Relaxed structures: WMoS3Se

Sheets with different numbers of (100) layers were taken from layered WMoS3Se, stacked as in the bulk. Indices refer to the conventional cell of the ordered crystal (Cm). Each sheet stands free in vacuum, and its atoms and in-plane lattice relaxed.

A sheet of WMoS3Se (Cm), 2 layers, relaxed in PBE+D3(BJ) (VASP):
12
Lattice="5.5125 0 0 0 3.1857 0 0 0 22.4384" pbc="T T F"
Se 3.668 0 6.479
S 0.914 1.593 6.651
Mo 1.814 0 8.206
W 4.61 1.593 8.212
S 3.667 0 9.747
S 0.92 1.593 9.779
Se 4.576 1.593 12.661
S 1.822 0 12.829
Mo 3.65 0 14.387
W 0.913 1.593 14.389
S 4.581 1.593 15.928
S 1.82 0 15.958
